Computed properties of La2RuPd (P4/mmm)

The starting structure is a calculated one from the Alexandria database (agm001121550).

We optimised the atoms and lattice with plane-wave r2SCAN in our DFT code, keeping the symmetry. For comparison we relaxed it with PBEsol (our DFT code).

Computing times, on virtual CPUs of a shared AMD EPYC server
Method | k-points | One run
r2SCAN (our DFT code) | 11×11×5 | 29 s on 1 CPU
r2SCAN (VASP) | 11×11×5 | not given
PBEsol (our DFT code) | 11×11×5 | 28 s on 1 CPU
rSCAN (VASP) | 11×11×5 | not given
mBEEF (VASP) | 11×11×5 | not given
HSE06 (our DFT code) | 9×9×4 | 33 s on 4 CPUs
HSE12s (our DFT code) | 9×9×4 | 35 s on 4 CPUs
One run is the wall time to compute the 4-atom cell from scratch, at fixed geometry with those k-points, plus any analysis of its bands, orbitals and charges, which differs between methods.

The plasma energy is the unscreened one, from the bands' slopes on the Fermi surface, which was sampled on a fine grid of its own, and not on the k-mesh. It is not the plasmon's energy, which is shifted by transitions between bands. Among metals that have been measured, Drude fits to optical data mostly come within 10% of such values for simple and noble metals. They are up to about 40% lower for transition metals and their compounds, and lower still for strongly correlated ones. The mean over directions is a root mean square. The product ρλ of resistivity and mean free path follows from the Fermi surface alone, which was sampled on a fine grid of its own, and not on the k-mesh. It assumes one mean free path λ for all electrons, and gives neither ρ nor λ by itself. The smaller it is, the less resistivity a thin film's or wire's surfaces add. As a guide to real films it is rough: among metals that have been measured, fits to resistivity against thickness match it for some, and are larger for most, at times tenfold. The mean over directions is a harmonic one.

The crystal is tetragonal, P4/mmm (No. 123), with a = 3.559 Å, c = 7.419 Å. Its sites are Ru 1c (1/2, 1/2, 0); Pd 1d (1/2, 1/2, 1/2); La 2g (0, 0, 0.238).

Formation energy (eV/atom): r2SCAN gives −0.491, PBEsol gives −0.404
Volume per atom (Å³): r2SCAN gives 23.50, PBEsol gives 22.52
Drude plasma energy (mean over directions), in eV: r2SCAN gives 3.30, PBEsol gives 3.36
Resistivity times mean free path, ρλ (mean over directions), in 10⁻¹⁶ Ω m²: r2SCAN gives 30.0, PBEsol gives 27.2

It has no band gap in r2SCAN, and the states at the Fermi level are mainly La d and Ru d. It has none in HSE06 or HSE12s either.

At 0 K, PBEsol finds an imaginary vibration in a supercell of 128 atoms, which may only come from too few k-points.